Relaxed structures: HfZrTi2Se8

Sheets with different numbers of layers were taken from layered HfZrTi2Se8, stacked as in the bulk. Each sheet stands free in vacuum, and its atoms and in-plane lattice relaxed.

HfZrTi2Se8 (C2/m), relaxed in rVV10:
{"group": "C2/m", "cell": {"a": 12.229, "b": 7.402, "c": 8.857, "beta": 133.62}, "sites": [["Hf", "2b", 0, 0.5, 0], ["Se", "4i", 0.0454, 0.5, 0.343], ["Se", "4i", 0.046, 0, 0.3452], ["Se", "8j", 0.219, 0.2516, 0.1771], ["Ti", "4f", 0.25, 0.25, 0.5], ["Zr", "2a", 0, 0, 0]]}

HfZrTi2Se8 (C2/m), relaxed in r2SCAN+rVV10:
{"group": "C2/m", "cell": {"a": 12.24, "b": 7.331, "c": 8.815, "beta": 133.92}, "sites": [["Hf", "2b", 0, 0.5, 0], ["Se", "4i", 0.0478, 0.5, 0.3429], ["Se", "4i", 0.0487, 0, 0.3456], ["Se", "8j", 0.2164, 0.2519, 0.1772], ["Ti", "4f", 0.25, 0.25, 0.5], ["Zr", "2a", 0, 0, 0]]}

A sheet of HfZrTi2Se8 (C2/m), 1 layer, relaxed in r2SCAN+D3(BJ):
12
Lattice="7.3368 0 0 -3.6684 6.3561 0 0 0 16.1908" pbc="T T F"
Se 1.848 1.129 6.534
Se 5.488 1.129 6.534
Se 0 4.177 6.582
Se 3.668 4.16 6.577
Zr 0 0 8.095
Hf 3.668 0 8.095
Ti -1.834 3.178 8.095
Ti 1.834 3.178 8.095
Se 0 2.196 9.614
Se 3.668 2.179 9.609
Se -1.82 5.227 9.657
Se 1.82 5.227 9.657

A sheet of HfZrTi2Se8 (C2/m), 1 layer, relaxed in rVV10:
12
Lattice="7.3898 0 0 -3.6949 6.4039 0 0 0 16.1908" pbc="T T F"
Se 1.86 1.136 6.498
Se 5.53 1.136 6.498
Se 0 4.208 6.549
Se 3.695 4.194 6.544
Zr 0 0 8.095
Hf 3.695 0 8.095
Ti -1.847 3.202 8.095
Ti 1.847 3.202 8.095
Se 0 2.21 9.646
Se 3.695 2.196 9.642
Se -1.835 5.267 9.693
Se 1.835 5.267 9.693

A sheet of HfZrTi2Se8 (C2/m), 1 layer, relaxed in r2SCAN+rVV10:
12
Lattice="7.3334 0 0 -3.6667 6.3532 0 0 0 16.1908" pbc="T T F"
Se 1.848 1.128 6.534
Se 5.486 1.128 6.534
Se 0 4.176 6.581
Se 3.667 4.158 6.576
Zr 0 0 8.095
Hf 3.667 0 8.095
Ti -1.833 3.177 8.095
Ti 1.833 3.177 8.095
Se 0 2.195 9.615
Se 3.667 2.178 9.609
Se -1.819 5.225 9.657
Se 1.819 5.225 9.657

A sheet of HfZrTi2Se8 (C2/m), 2 layers, relaxed in r2SCAN+D3(BJ):
24
Lattice="7.3297 0 0 -3.6649 6.3502 0 0 0 22.3087" pbc="T T F"
Se 1.846 1.129 6.531
Se 5.483 1.129 6.531
Se 0 4.169 6.581
Se 3.665 4.152 6.577
Zr 0 0 8.086
Ti -1.834 3.18 8.109
Ti 1.834 3.18 8.109
Hf 0 6.348 8.084
Se 0 2.188 9.613
Se 3.665 2.172 9.608
Se -1.818 5.225 9.655
Se 1.818 5.225 9.655
Se 1.818 1.12 12.653
Se 5.511 1.12 12.653
Se 0 4.156 12.695
Se 3.665 4.173 12.701
Ti 1.834 3.164 14.2
Ti 5.496 3.164 14.2
Zr 0 6.344 14.223
Hf 3.665 6.347 14.225
Se 0 2.176 15.727
Se 3.665 2.193 15.732
Se -1.846 5.215 15.777
Se 1.846 5.215 15.777

A sheet of HfZrTi2Se8 (C2/m), 2 layers, relaxed in rVV10:
24
Lattice="7.3926 0 0 -3.6963 6.4056 0 0 0 22.3087" pbc="T T F"
Se 1.861 1.14 6.482
Se 5.532 1.14 6.482
Se 0 4.203 6.536
Se 3.696 4.188 6.532
Ti -1.85 3.209 8.1
Ti 1.85 3.209 8.1
Zr -3.696 6.405 8.067
Hf 0 6.402 8.065
Se 0 2.203 9.633
Se 3.696 2.189 9.628
Se -1.836 5.273 9.677
Se 1.836 5.273 9.677
Se 1.836 1.126 12.632
Se 5.557 1.126 12.632
Se 0 4.196 12.675
Se 3.696 4.21 12.681
Ti 1.85 3.191 14.209
Ti 5.543 3.191 14.209
Zr 0 6.4 14.242
Hf 3.696 6.404 14.243
Se 0 2.197 15.772
Se 3.696 2.212 15.777
Se -1.861 5.259 15.827
Se 1.861 5.259 15.827

A sheet of HfZrTi2Se8 (C2/m), 2 layers, relaxed in r2SCAN+rVV10:
24
Lattice="7.3313 0 0 -3.6657 6.3515 0 0 0 22.3087" pbc="T T F"
Se 1.847 1.13 6.522
Se 5.484 1.13 6.522
Se 0 4.171 6.572
Se 3.666 4.153 6.567
Ti -1.833 3.18 8.097
Ti 1.833 3.18 8.097
Hf 0 6.35 8.077
Zr -3.666 6.351 8.077
Se 0 2.19 9.605
Se 3.666 2.173 9.6
Se -1.819 5.226 9.648
Se 1.819 5.226 9.648
Se 1.819 1.12 12.66
Se 5.512 1.12 12.66
Se 0 4.156 12.703
Se 3.666 4.172 12.709
Ti 1.833 3.166 14.211
Ti 5.498 3.166 14.211
Zr 0 6.346 14.231
Hf 3.666 6.348 14.232
Se 0 2.175 15.737
Se 3.666 2.192 15.742
Se -1.847 5.216 15.786
Se 1.847 5.216 15.786
